Crystal record: Ta4AgPd5 (Cmmm)

This crystal was modelled from Ta2Pd3 (I4/mmm) by replacing 16.7% of the Pd by Pt in an ordered pattern, then replacing Pt by Ag.

r2SCAN: meta-GGA DFT, gave the structure
HSE12: hybrid DFT, relaxed for itself
PBEsol: plane-wave DFT, relaxed for itself
PET-OMat-S: machine-learned potential, relaxed for itself

Computing times, on virtual CPUs of a shared AMD EPYC server
Method | k-points | One run
r2SCAN | 7×8×7 | 1.7 min on 1 CPU
PBEsol | 7×8×7 | 70 s on 1 CPU
r2SCAN+rVV10 | 7×8×7 | 84 s on 1 CPU
HSE12 | 7×8×7 | 68 s on 12 CPUs
PET-OMat-S | n/a | under 1 s on 1 CPU
One run is the wall time to compute the 10-atom cell from scratch, at fixed geometry with those k-points, plus any analysis of its bands, orbitals and charges, which differs between methods.

HSE12 tends to make a metal's bands too wide and its moments too large, so a GGA is often nearer to measurement. HSE12 is a refit of the screened hybrid HSE06, with more exact exchange. The density of states is a broadened average over interpolated bands, and can be 20% or more from the value at the Fermi level itself.

Property | r2SCAN | HSE12 | PBEsol | PET-OMat-S
Formation energy (eV/atom) | −0.171 | n/a | −0.210 | −0.196
Volume per atom (Å³) | 16.10 | 16.06 | 15.77 | 16.40
Bulk modulus (GPa) | n/a | n/a | 206 | 172
Density of states at E_F (states/eV per atom) | 0.59 | 0.43 | 0.62 | n/a
Shear modulus (GPa) | n/a | n/a | 78 | 51
Debye temperature from elasticity (K) | n/a | n/a | 310 | 255
Highest phonon at Γ (cm⁻¹) | 197 | n/a | 203 | 192

It has no band gap in r2SCAN, and the states at the Fermi level are mainly Ta d and Pd d. It has none in HSE12 either.

At 0 K, r2SCAN finds no imaginary vibration at the zone centre.

data_Ta4AgPd5
_symmetry_space_group_name_H-M 'Cmmm'
_symmetry_Int_Tables_number 65
_cell_length_a 4.004
_cell_length_b 20.15
_cell_length_c 3.99
_cell_angle_alpha 90
_cell_angle_beta 90
_cell_angle_gamma 90
loop_
_atom_site_label
_atom_site_fract_x
_atom_site_fract_y
_atom_site_fract_z
Ag1 0 0 0
Pd1 0 0.5 0.5
Pd2 0 0.1996 0
Pd3 0 0.3009 0.5
Ta1 0 0.396 0
Ta2 0 0.104 0.5